Computed properties of BaMnWSiO6 (F-43m)

This crystal was derived from BaMnWSnO6 (F-43m) by replacing Sn by Si.

Method
We optimised the atoms and lattice with plane-wave PBEsol in VASP, keeping the symmetry. For comparison we relaxed it with the machine-learned potential CHGNet 0.3.0.

Computing times, on virtual CPUs of a shared server
Method | k-points | One run
PBEsol (VASP) | 7×7×7 | 3.9 min on 1 CPU
CHGNet 0.3.0 | n/a | under 1 s on 1 CPU
One run is the wall time to compute the 10-atom cell from scratch, at fixed geometry with those k-points, plus any analysis of its bands, orbitals and charges, which differs between methods.

A machine-learned potential finds that this structure, once disturbed, distorts and gains at least 325 meV per atom. PBEsol often misses the gap of magnetic compounds like this one. The formation energy's elemental references include antiferromagnetic fcc Mn. The density of states is a broadened average over interpolated bands, and can be 20% or more from the value at the Fermi level itself. Bulk BaMnWSiO6 was computed with parallel spins. At its relaxed geometry under PBEsol, one antiparallel start ends within 15 meV per magnetic atom, so the true order is left open.

Properties
Method | Formation energy (eV/atom) | Spin moment per atom (μB) | Volume per atom (Å³) | Density of states at E_F (states/eV per atom)
PBEsol | −1.809 | 0.38 | 12.45 | 0.43
CHGNet 0.3.0 | n/a | n/a | 13.53 | n/a

It has no band gap in PBEsol.

Stability
At 0 K, CHGNet 0.3.0 finds it unstable, with imaginary vibration at the zone centre (down to 325i cm⁻¹).

Structure
The crystal is cubic (F-43m). Its primitive cell in POSCAR format:
BaMnWSiO6
1.0
0 3.9628 3.9628
3.9628 0 3.9628
3.9628 3.9628 0
O Mn Si Ba W
6 1 1 1 1
Direct
0.7441 0.2559 0.2559
0.2559 0.7441 0.7441
0.2559 0.7441 0.2559
0.7441 0.2559 0.7441
0.2559 0.2559 0.7441
0.7441 0.7441 0.2559
0 0 0
0.25 0.25 0.25
0.75 0.75 0.75
0.5 0.5 0.5